Relaxed structures: TlCrC2O6

One point defect at a time was put into TlCrC2O6: C vacancy; O vacancy; Cr interstitial. The perfect cell has 30 atoms. Its lattice was held, and the atoms relaxed.

TlCrC2O6 (R-3), spin-polarized, relaxed in r2SCAN:
{"group": "R-3", "cell": {"a": 4.775, "c": 19.281}, "sites": [["C", "6c", 0, 0, 0.2234], ["Cr", "3b", 0, 0, 0.5], ["O", "18f", 0.0438, 0.6188, 0.8921], ["Tl", "3a", 0, 0, 0]]}

TlCrC2O6 (R-3), spin-polarized, relaxed in PBEsol:
{"group": "R-3", "cell": {"a": 4.768, "c": 19.036}, "sites": [["C", "6c", 0, 0, 0.2235], ["Cr", "3b", 0, 0, 0.5], ["O", "18f", 0.0425, 0.4234, 0.8923], ["Tl", "3a", 0, 0, 0]]}

TlCrC2O6 (R-3), spin-polarized, relaxed in r2SCAN+rVV10:
{"group": "R-3", "cell": {"a": 4.754, "c": 19.083}, "sites": [["C", "6c", 0, 0, 0.2239], ["Cr", "3b", 0, 0, 0.5], ["O", "18f", 0.0433, 0.6207, 0.8926], ["Tl", "3a", 0, 0, 0]]}

TlCrC2O6 (R-3), spin-polarized, relaxed in HSE06:
{"group": "R-3", "cell": {"a": 4.782, "c": 19.536}, "sites": [["C", "6c", 0, 0, 0.2227], ["Cr", "3b", 0, 0, 0.5], ["O", "18f", 0.044, 0.429, 0.8914], ["Tl", "3a", 0, 0, 0]]}

A neutral C vacancy in TlCrC2O6 (R-3), 30-atom cell, spin-polarized, relaxed in r2SCAN:
29
Lattice="-2.3876 1.3785 6.4271 7.1628 -4.1354 0 7.1628 4.1354 0" pbc="T T T"
Tl 4.911 0.095 0.025
Tl 9.378 0.075 0.089
Tl 7.183 3.932 0.072
O 6.791 -0.15 2.015
O 8.677 1.825 1.985
O 6.029 2.464 1.994
O 8.759 -1.744 2.112
O 1.909 0.196 2.094
C 2.387 1.383 2.15
O 3.653 1.565 2.094
C 4.78 -2.755 2.238
O 6.061 -2.664 2.218
O 4.06 -1.695 2.207
O 11.383 0.224 2.205
Cr 7.126 -1.261 3.128
Cr 4.893 2.731 3.107
Cr 9.47 2.671 3.11
O 5.62 -0.939 4.331
O 3.52 -0.216 4.341
O 8.247 -0.239 4.317
C 0.04 -0.008 4.285
C 4.76 0.022 4.281
C 9.524 -0.014 4.287
O 5.205 1.245 4.302
O 9.934 1.209 4.315
O 8.028 3.128 4.296
O 5.935 3.859 4.325
O 0.445 1.186 4.365
O 3.199 3.171 4.36

A neutral C vacancy in TlCrC2O6 (R-3), 30-atom cell, spin-polarized, relaxed in PBEsol:
29
Lattice="-2.3838 1.3763 6.3454 7.1514 -4.1289 0 7.1514 4.1289 0" pbc="T T T"
Tl 4.922 0.106 0.044
Tl 9.331 0.092 0.118
Tl 7.176 3.885 0.111
O 8.654 1.842 1.944
O 6.795 -0.153 1.963
O 6.012 2.442 1.955
O 8.747 -1.733 2.09
O 1.9 0.193 2.076
C 2.384 1.382 2.13
O 3.654 1.559 2.075
C 4.773 -2.752 2.191
O 6.058 -2.658 2.171
O 4.047 -1.69 2.161
O 11.366 0.214 2.158
Cr 7.113 -1.259 3.084
Cr 4.884 2.729 3.068
Cr 9.46 2.668 3.072
C 0.041 -0.008 4.232
C 4.753 0.021 4.228
C 9.509 -0.01 4.233
O 8.014 3.116 4.249
O 5.614 -0.947 4.265
O 3.509 -0.218 4.294
O 8.23 -0.229 4.262
O 0.445 1.191 4.314
O 5.201 1.245 4.255
O 9.929 1.217 4.254
O 3.199 3.166 4.312
O 5.916 3.856 4.262

A neutral C vacancy in TlCrC2O6 (R-3), 30-atom cell, spin-polarized, relaxed in r2SCAN+rVV10:
29
Lattice="-2.377 1.3724 6.3609 7.131 -4.1171 0 7.131 4.1171 0" pbc="T T T"
Tl 4.898 0.093 0.03
Tl 9.342 0.076 0.072
Tl 7.144 3.925 0.056
O 6.758 -0.132 1.998
O 8.627 1.805 1.96
O 6.014 2.448 1.959
O 8.723 -1.726 2.085
O 1.887 0.193 2.065
C 2.374 1.377 2.118
O 3.641 1.549 2.058
C 4.759 -2.742 2.2
O 6.039 -2.652 2.182
O 4.04 -1.68 2.17
O 11.328 0.22 2.165
Cr 7.094 -1.254 3.101
Cr 4.873 2.717 3.068
Cr 9.425 2.658 3.075
C 4.735 0.018 4.248
O 5.59 -0.949 4.306
O 3.494 -0.212 4.303
O 8.209 -0.233 4.296
C 0.04 -0.005 4.253
C 9.486 -0.015 4.256
O 0.451 1.187 4.333
O 5.189 1.237 4.264
O 9.903 1.206 4.282
O 3.189 3.148 4.317
O 7.99 3.108 4.268
O 5.902 3.85 4.287

A neutral O vacancy in TlCrC2O6 (R-3), 30-atom cell, spin-polarized, relaxed in r2SCAN:
29
Lattice="-2.3876 1.3785 6.4271 7.1628 -4.1354 0 7.1628 4.1354 0" pbc="T T T"
Tl 4.732 -0.147 0.129
O 8.699 -1.802 2.017
O 2.13 0.177 1.991
O 6.652 0.221 2.047
C 2.448 1.428 2.048
O 3.685 1.779 1.982
C 7.135 1.419 2.111
O 8.408 1.574 2.112
O 6.363 2.446 2.06
O 6.034 -2.762 2.167
O 3.912 -2.25 2.2
C 11.981 0.993 2.351
Cr 7.141 -1.384 3.169
Cr 9.579 2.728 3.224
Cr 4.785 2.986 3.166
O 5.583 -0.951 4.285
O 3.513 -0.163 4.286
O 8.224 -0.193 4.32
C 0.032 0.042 4.339
C 9.485 0.05 4.33
C 4.781 0.061 4.259
O 0.476 1.242 4.345
O 5.22 1.257 4.32
O 3.168 3.233 4.261
O 8.013 3.19 4.324
O 9.88 1.262 4.521
O 5.94 3.932 4.487
Tl 7.134 1.425 6.272
Tl 4.855 -2.671 6.419

A neutral O vacancy in TlCrC2O6 (R-3), 30-atom cell, spin-polarized, relaxed in PBEsol:
29
Lattice="-2.3838 1.3763 6.3454 7.1514 -4.1289 0 7.1514 4.1289 0" pbc="T T T"
Tl 4.719 -0.156 0.135
O 8.685 -1.793 1.985
O 2.127 0.171 1.964
O 6.638 0.217 2.015
C 2.447 1.426 2.019
O 3.69 1.777 1.951
O 6.354 2.451 2.032
O 6.033 -2.768 2.137
C 7.125 1.418 2.082
O 8.403 1.569 2.085
O 11.056 1.872 2.194
C 11.967 0.978 2.331
Cr 7.128 -1.383 3.124
Cr 4.778 2.993 3.112
Cr 9.566 2.722 3.188
O 5.575 -0.956 4.226
O 3.5 -0.164 4.243
C 4.773 0.062 4.209
O 3.165 3.232 4.184
O 8.2 -0.193 4.263
C 0.032 0.045 4.28
C 9.466 0.054 4.273
O 0.483 1.247 4.288
O 5.212 1.262 4.273
O 8.001 3.181 4.268
O 5.923 3.931 4.429
O 9.857 1.27 4.486
Tl 7.122 1.423 6.192
Tl 4.848 -2.667 6.335

A neutral O vacancy in TlCrC2O6 (R-3), 30-atom cell, spin-polarized, relaxed in r2SCAN+rVV10:
29
Lattice="-2.377 1.3724 6.3609 7.131 -4.1171 0 7.131 4.1171 0" pbc="T T T"
Tl 4.711 -0.154 0.106
O 8.662 -1.784 1.982
O 2.109 0.174 1.96
O 6.612 0.219 2.015
C 2.436 1.422 2.015
O 3.675 1.765 1.95
O 6.337 2.445 2.031
O 6.012 -2.759 2.14
C 7.101 1.413 2.078
O 8.376 1.56 2.076
O 3.897 -2.228 2.16
C 11.924 0.985 2.318
Cr 7.106 -1.378 3.134
Cr 4.762 2.971 3.136
Cr 9.537 2.716 3.187
O 5.552 -0.952 4.247
O 3.49 -0.149 4.246
C 4.759 0.066 4.221
O 3.149 3.201 4.236
O 8.179 -0.185 4.283
C 0.032 0.039 4.305
C 9.442 0.046 4.297
O 0.481 1.238 4.309
O 5.207 1.259 4.283
O 7.976 3.167 4.289
O 9.85 1.255 4.48
O 5.907 3.918 4.456
Tl 7.12 1.421 6.248
Tl 4.832 -2.653 6.349

A neutral O vacancy in TlCrC2O6 (R-3), 30-atom cell, spin-polarized, relaxed in HSE06:
29
Lattice="-2.3908 1.3803 6.5119 7.1724 -4.141 0 7.1724 4.141 0" pbc="T T T"
Tl 7.249 -4.062 0.001
Tl 4.747 -0.133 0.153
O 2.166 0.177 2.026
O 3.676 1.807 2.015
O 8.698 -1.831 2.062
O 6.68 0.22 2.092
C 2.453 1.431 2.086
O 6.364 2.43 2.097
O 6.032 -2.751 2.208
C 7.146 1.419 2.155
O 8.41 1.59 2.161
O 11.082 1.862 2.251
C 12.001 0.994 2.401
Cr 7.153 -1.389 3.218
Cr 4.795 2.993 3.208
Cr 9.591 2.731 3.269
O 5.603 -0.94 4.338
O 3.53 -0.187 4.331
C 4.788 0.054 4.304
O 3.182 3.266 4.295
O 8.246 -0.208 4.363
C 0.032 0.046 4.383
C 9.497 0.056 4.37
O 0.459 1.246 4.398
O 5.208 1.251 4.361
O 8.031 3.215 4.365
O 5.957 3.929 4.526
O 9.868 1.269 4.569
Tl 7.132 1.423 6.309

A neutral Cr interstitial in TlCrC2O6 (R-3), 30-atom cell, spin-polarized, relaxed in r2SCAN:
31
Lattice="-2.3876 1.3785 6.4271 7.1628 -4.1354 0 7.1628 4.1354 0" pbc="T T T"
Cr 4.833 2.804 0.608
O 6.76 0.136 1.85
C 7.224 1.341 1.934
O 6.43 2.332 1.886
O 6.052 -2.624 2.02
O 8.785 -1.764 1.997
O 1.989 0.177 1.985
O 8.495 1.532 1.987
O 3.973 -1.856 2.073
O 11.51 0.086 2.145
C 11.956 1.307 2.116
C 2.424 1.376 2.089
O 3.694 1.595 2.178
Cr 7.173 -1.367 3.074
Cr 9.538 2.739 3.132
Cr 4.708 2.763 3.529
O 5.563 -1.04 4.16
O 8.182 -0.089 4.153
O 0.517 1.23 4.233
O 7.964 3.156 4.248
O 3.495 -0.241 4.292
C 0.026 0.044 4.288
C 4.766 -0.048 4.286
O 9.96 1.259 4.308
C 9.379 0.136 4.521
O 5.216 1.125 4.527
O 5.938 4.002 4.511
O 2.916 3.378 5.17
Tl 4.946 -2.566 6.321
Tl 2.331 1.03 6.375
Tl 7.1 1.482 6.352

A neutral Cr interstitial in TlCrC2O6 (R-3), 30-atom cell, spin-polarized, relaxed in r2SCAN+rVV10:
31
Lattice="-2.377 1.3724 6.3609 7.131 -4.1171 0 7.131 4.1171 0" pbc="T T T"
Cr 4.805 2.755 0.59
O 6.722 0.137 1.812
C 7.187 1.341 1.912
O 8.459 1.531 1.95
O 6.393 2.333 1.894
O 6.028 -2.626 1.999
O 3.956 -1.843 2.045
O 8.753 -1.744 1.96
O 1.969 0.176 1.95
O 11.445 0.079 2.121
C 11.9 1.295 2.093
C 2.414 1.37 2.058
O 3.685 1.575 2.157
Cr 7.142 -1.359 3.037
Cr 9.495 2.732 3.098
Cr 4.686 2.752 3.507
O 5.538 -1.043 4.125
O 8.143 -0.074 4.103
O 0.526 1.232 4.194
O 7.928 3.138 4.215
O 3.476 -0.232 4.257
C 0.027 0.049 4.255
C 4.747 -0.047 4.256
O 9.929 1.261 4.27
C 9.345 0.134 4.463
O 5.204 1.122 4.505
O 5.909 3.996 4.483
O 2.921 3.337 5.076
Tl 4.906 -2.553 6.264
Tl 2.308 1.024 6.314
Tl 7.083 1.481 6.289

A neutral Cr interstitial in TlCrC2O6 (R-3), 30-atom cell, spin-polarized, relaxed in HSE06:
31
Lattice="-2.3908 1.3803 6.5119 7.1724 -4.141 0 7.1724 4.141 0" pbc="T T T"
Cr 4.852 2.886 0.625
O 6.784 0.135 1.9
O 6.461 2.32 1.872
O 6.055 -2.606 2.046
O 8.781 -1.793 2.037
O 2.004 0.169 2.028
C 7.246 1.336 1.963
O 8.51 1.527 2.034
O 3.977 -1.866 2.112
C 11.977 1.318 2.146
C 2.424 1.369 2.133
O 11.549 0.097 2.175
O 3.68 1.602 2.225
Cr 7.182 -1.371 3.116
Cr 9.551 2.733 3.174
Cr 4.722 2.762 3.557
O 5.574 -1.032 4.197
O 8.193 -0.108 4.204
O 3.504 -0.268 4.339
C 4.766 -0.056 4.329
C 0.028 0.041 4.331
O 0.502 1.228 4.276
O 9.955 1.246 4.348
O 7.982 3.171 4.285
C 9.373 0.138 4.591
O 5.196 1.117 4.575
O 5.959 3.993 4.558
O 2.872 3.422 5.3
Tl 5 -2.565 6.392
Tl 7.082 1.49 6.429
Tl 2.353 1.03 6.454
